Relaxed structures: BaV2P4O14

In BaV2P4O14, one V atom in 4 was replaced by Ti, Cd or Sn. All runs used one cell of 42 atoms, in which the atoms and the lattice relaxed.

BaV2P4O14 (P-1), spin-polarized, relaxed in PBEsol:
{"group": "P-1", "cell": {"a": 6.155, "b": 6.269, "c": 7.893, "alpha": 95.81, "beta": 101.97, "gamma": 105.57}, "sites": [["Ba", "1a", 0, 0, 0], ["O", "2i", 0.066, 0.678, 0.2608], ["O", "2i", 0.2188, 0.6473, 0.9682], ["O", "2i", 0.257, 0.6021, 0.6569], ["O", "2i", 0.3112, 0.3632, 0.2391], ["O", "2i", 0.3347, 0.3099, 0.8461], ["O", "2i", 0.43, 0.0211, 0.2188], ["O", "2i", 0.473, 0.2334, 0.5233], ["P", "2i", 0.1843, 0.4688, 0.8099], ["P", "2i", 0.4806, 0.2474, 0.3347], ["V", "2i", 0.379, 0.6941, 0.2281]]}

BaV2P4O14 (P-1), spin-polarized, relaxed in HSE06:
{"group": "P-1", "cell": {"a": 6.166, "b": 6.303, "c": 7.982, "alpha": 96.4, "beta": 101.44, "gamma": 105.5}, "sites": [["Ba", "1a", 0, 0, 0], ["O", "2i", 0.0612, 0.6665, 0.2596], ["O", "2i", 0.2218, 0.6472, 0.97], ["O", "2i", 0.2621, 0.6114, 0.6644], ["O", "2i", 0.3137, 0.3594, 0.2405], ["O", "2i", 0.3353, 0.317, 0.8417], ["O", "2i", 0.4258, 0.0173, 0.2226], ["O", "2i", 0.4751, 0.2377, 0.5202], ["P", "2i", 0.1872, 0.475, 0.8109], ["P", "2i", 0.4795, 0.2448, 0.3343], ["V", "2i", 0.378, 0.6914, 0.2308]]}

Ti substituting for V in BaV2P4O14 (P-1), 1 in 4, spin-polarized, relaxed in PBEsol:
42
Lattice="-4.4718 -6.0529 -0.0094 4.5964 -1.3198 7.6075 -3.3035 4.7049 7.6714" pbc="T T T"
O -1.816 -2.089 1.211
O -3.506 -4.142 1.824
P -2.426 -4.996 2.543
O -3.315 -2.064 3.643
O -2.785 -5.335 3.962
O -4.958 -3.314 5.015
O 1.245 -3.241 5.026
P -3.63 -2.399 5.093
O -0.424 -5.031 5.599
O -2.123 0.926 5.665
O -2.526 -3.206 5.794
V -2.373 -5.228 5.878
O 2.379 -1.145 5.942
V -4.095 0.825 5.928
O -3.9 -1.183 5.969
P 0.764 -4.273 6.153
P -0.943 1.725 6.193
O 0.197 0.731 6.464
O 0.409 -3.423 7.39
O -1.277 2.611 7.396
Ba -7.685 -1.332 7.594
Ba -1.663 -1.298 7.608
O -1.865 -5.309 7.865
O -3.613 0.78 7.907
O -3.318 -3.405 8.822
P -2.232 -4.456 9.072
P -3.941 1.641 9.125
O -5.47 -1.478 9.296
O 0.634 -1.527 9.327
Ti 0.892 -3.473 9.357
O -0.685 0.528 9.445
V -0.799 2.563 9.374
O -2.78 2.471 9.637
O -1.014 -3.733 9.661
P 0.384 -0.276 10.198
O 1.75 0.585 10.232
O -4.39 0.624 10.286
O -0.379 2.642 11.285
O 0.059 -0.603 11.627
P -0.692 2.339 12.727
O 0.387 1.513 13.457
O -1.421 -0.583 14.097

Ti substituting for V in BaV2P4O14 (P-1), 1 in 4, spin-polarized, relaxed in HSE06:
42
Lattice="-4.4706 -6.0942 0.0068 4.6057 -1.3572 7.7035 -3.2973 4.7124 7.7386" pbc="T T T"
O -1.742 -2.136 1.204
O -3.531 -4.265 1.863
P -2.444 -5.067 2.581
O -3.321 -2.12 3.733
O -2.746 -5.356 4.017
O 1.248 -3.272 5.103
O -4.959 -3.282 5.163
P -3.612 -2.407 5.171
O -0.411 -5.059 5.702
O -2.124 1.008 5.735
V -2.372 -5.263 5.942
O -2.539 -3.232 5.883
O -3.837 -1.175 6.027
O 2.358 -1.164 5.987
V -4.083 0.822 5.956
P 0.782 -4.302 6.227
P -0.942 1.773 6.277
O 0.198 0.777 6.498
O 0.464 -3.472 7.456
O -1.275 2.595 7.506
Ba -7.754 -1.382 7.733
Ba -1.593 -1.371 7.744
O -1.895 -5.343 7.952
O -3.604 0.725 7.963
O -3.374 -3.523 8.933
P -2.235 -4.515 9.178
P -3.925 1.562 9.187
O 0.655 -1.543 9.447
Ti 0.931 -3.564 9.482
O -5.499 -1.581 9.461
V -0.79 2.523 9.514
O -0.646 0.501 9.597
O -1.066 -3.739 9.726
O -2.74 2.309 9.742
P 0.432 -0.317 10.308
O -4.406 0.54 10.316
O 1.778 0.558 10.306
O -0.387 2.622 11.433
O 0.139 -0.619 11.743
P -0.704 2.32 12.863
O 0.362 1.496 13.589
O -1.385 -0.595 14.2

Cd substituting for V in BaV2P4O14 (P-1), 1 in 4, spin-polarized, relaxed in PBEsol:
42
Lattice="-4.4696 -6.0838 -0.0304 4.676 -1.3601 7.7226 -3.2434 4.7125 7.6928" pbc="T T T"
O -1.555 -2.051 1.07
O -3.729 -4.439 1.935
P -2.532 -5.118 2.583
O -2.975 -2.124 3.831
O -2.673 -5.368 4.075
O -4.839 -3.216 5.153
P -3.429 -2.394 5.222
O -2.075 1.081 5.625
O -0.339 -5.214 5.688
V -4.004 0.82 5.903
V -2.318 -5.273 5.952
O -2.441 -3.281 6.023
O 2.316 -1.216 5.986
O -3.678 -1.142 6.075
P 0.833 -4.347 6.169
P -0.897 1.808 6.259
O 0.231 0.769 6.5
O 0.465 -3.418 7.298
O -1.317 2.574 7.518
Ba 4.547 -1.356 7.719
Ba -1.318 -1.336 7.675
O -1.871 -5.283 7.912
O -3.474 0.69 7.853
O -3.518 -3.54 8.783
P -2.256 -4.371 9.096
P -3.842 1.531 9.079
O 0.893 -1.374 9.33
O -5.533 -1.677 9.438
Cd 1.001 -3.564 9.513
V -0.801 2.502 9.509
O -1.208 -3.396 9.557
O -0.583 0.535 9.669
O -2.624 2.101 9.811
O -4.46 0.507 10.159
P 0.589 -0.257 10.296
O 1.87 0.734 10.352
O -0.289 2.667 11.36
O 0.343 -0.677 11.738
O -1.931 1.327 12.65
P -0.634 2.284 12.786
O 0.465 1.468 13.502
O -1.234 -0.609 14.157

Cd substituting for V in BaV2P4O14 (P-1), 1 in 4, spin-polarized, relaxed in HSE06:
42
Lattice="-4.4663 -6.104 -0.008 4.711 -1.4219 7.8251 -3.2557 4.7102 7.7497" pbc="T T T"
O -1.48 -2.094 1.171
O -3.623 -4.48 1.909
P -2.48 -5.177 2.61
O -3.027 -2.188 3.894
O -2.661 -5.404 4.077
O -4.843 -3.189 5.308
P -3.428 -2.406 5.298
O -2.082 1.159 5.689
O -0.319 -5.237 5.805
V -4.008 0.819 5.942
V -2.313 -5.302 6.004
O 2.305 -1.248 6.016
O -2.446 -3.29 6.085
O -3.626 -1.139 6.114
P 0.865 -4.407 6.277
P -0.896 1.817 6.337
O 0.217 0.78 6.533
O 0.528 -3.497 7.42
O -1.273 2.534 7.632
Ba -1.237 -1.39 7.724
Ba 4.552 -1.396 7.791
O -3.447 0.67 7.946
O -1.922 -5.333 8.034
O -3.539 -3.616 9.017
P -2.251 -4.464 9.233
P -3.815 1.46 9.174
O 0.897 -1.444 9.467
O -5.499 -1.757 9.552
V -0.801 2.441 9.622
Cd 1.041 -3.641 9.654
O -1.205 -3.496 9.663
O -0.539 0.484 9.747
O -2.563 2.034 9.891
O -4.408 0.431 10.234
P 0.596 -0.322 10.415
O 1.874 0.662 10.446
O -0.366 2.583 11.469
O 0.325 -0.707 11.834
O -1.94 1.282 12.831
P -0.658 2.237 12.916
O 0.452 1.458 13.613
O -1.226 -0.659 14.301

Sn substituting for V in BaV2P4O14 (P-1), 1 in 4, spin-polarized, relaxed in PBEsol:
42
Lattice="-4.4805 -6.0369 -0.0171 4.6649 -1.3502 7.6333 -3.3142 4.7055 7.656" pbc="T T T"
O -1.759 -2.022 1.169
O -3.555 -4.219 1.815
P -2.421 -5.021 2.554
O -1.139 -4.029 2.62
O -3.217 -2.031 3.698
O -2.778 -5.347 3.968
O -4.921 -3.341 4.987
O 1.312 -3.251 5.035
P -3.614 -2.409 5.124
O -0.373 -5.027 5.574
O -2.103 0.896 5.646
O -2.516 -3.205 5.842
V -2.333 -5.239 5.911
V -4.103 0.824 5.905
O -3.932 -1.197 5.991
O 2.473 -1.171 5.968
P 0.81 -4.285 6.144
P -0.92 1.684 6.181
O 0.218 0.698 6.475
O 0.42 -3.407 7.37
O -1.264 2.587 7.372
Ba -7.65 -1.355 7.511
Ba -1.711 -1.265 7.624
O -1.771 -5.285 7.906
O -3.613 0.784 7.91
O -3.304 -3.414 8.801
P -2.213 -4.441 9.091
P -3.933 1.659 9.115
O -5.437 -1.475 9.275
O 0.679 -1.501 9.257
Sn 0.941 -3.52 9.373
V -0.78 2.54 9.364
O -0.675 0.507 9.47
O -2.774 2.466 9.653
O -1.053 -3.662 9.752
P 0.409 -0.295 10.201
O 1.761 0.581 10.252
O -0.334 2.643 11.277
O 0.099 -0.694 11.612
P -0.63 2.325 12.717
O 0.454 1.478 13.419
O -1.388 -0.573 14.13

Sn substituting for V in BaV2P4O14 (P-1), 1 in 4, spin-polarized, relaxed in HSE06:
42
Lattice="-4.4902 -6.0951 -0.0034 4.7011 -1.4002 7.7554 -3.2918 4.7113 7.7193" pbc="T T T"
O -1.752 -2.082 1.302
O -3.497 -4.271 1.846
P -2.4 -5.075 2.603
O -1.12 -4.109 2.672
O -3.336 -2.116 3.745
O -2.765 -5.38 4.012
O -4.945 -3.43 5.116
O 1.371 -3.205 5.24
P -3.669 -2.464 5.184
O -0.406 -4.869 5.631
O -1.988 0.799 5.796
V -2.297 -5.266 5.948
O -2.546 -3.24 5.865
O -3.994 -1.278 6.045
O 2.577 -1.113 5.988
V -4.088 0.819 5.955
P 0.82 -4.281 6.268
P -0.856 1.64 6.289
O 0.338 0.728 6.563
O 0.468 -3.481 7.541
Ba -7.491 -1.412 7.5
O -1.184 2.52 7.498
Ba -1.779 -1.31 7.706
O -1.763 -5.328 7.958
O -3.62 0.748 8.046
O -3.3 -3.562 8.978
P -2.188 -4.589 9.2
P -3.908 1.601 9.244
O -5.402 -1.559 9.439
O 0.646 -1.622 9.404
Sn 0.963 -3.621 9.531
O -0.607 0.455 9.537
V -0.734 2.487 9.512
O -2.714 2.37 9.754
O -1.027 -3.856 9.871
P 0.423 -0.381 10.297
O 1.805 0.442 10.272
O -0.342 2.591 11.412
O 0.102 -0.695 11.699
P -0.548 2.333 12.879
O 0.55 1.534 13.552
O -1.446 -0.637 14.262
